Computed properties of Ni2Co21B6 (Fm-3m)

This crystal was built from Fe2Co21B6 (Fm-3m; itself made from Mn2Ni21B6 by substitution) by replacing Fe by Ni.

Method
PBE: plane-wave DFT (VASP), gave the structure
MACE-MPA-0: machine-learned potential, relaxed for itself

Computing times, on virtual CPUs of a shared server
Method | k-points | One run
PBE (VASP) | 5×5×5 | 3.6 min on 12 CPUs
MACE-MPA-0 | n/a | 1.1 s on 1 CPU
One run is the wall time to compute the 29-atom cell from scratch, at fixed geometry with those k-points, plus any analysis of its bands, orbitals and charges, which differs between methods.

The density of states is a broadened average over interpolated bands, and can be 20% or more from the value at the Fermi level itself. The spins were started parallel, and another order may lie lower.

Properties
Property | PBE | MACE-MPA-0
Formation energy (eV/atom) | −0.133 | −0.132
Spin moment per atom (μB) | 0.91 | n/a
Volume per atom (Å³) | 9.73 | 9.79
Bulk modulus (GPa) | n/a | 228
Density of states within 0.4 eV of E_F (states/eV per atom) | 1.18 | n/a

It has no band gap in PBE, and the states at the Fermi level are mainly Co d.

Stability
At 0 K, MACE-MPA-0 finds no imaginary vibration at the zone centre.

Structure
{"space_group": "Fm-3m (No. 225)", "abc_angstrom": [10.41, 10.41, 10.41], "angles": [90, 90, 90], "sites": [["B", "24e", 0, 0, 0.277], ["Ni", "8c", 0.25, 0.25, 0.25], ["Co", "4a", 0, 0, 0], ["Co", "32f", 0.1195, 0.1195, 0.3805], ["Co", "48h", 0, 0.1685, 0.1685]]}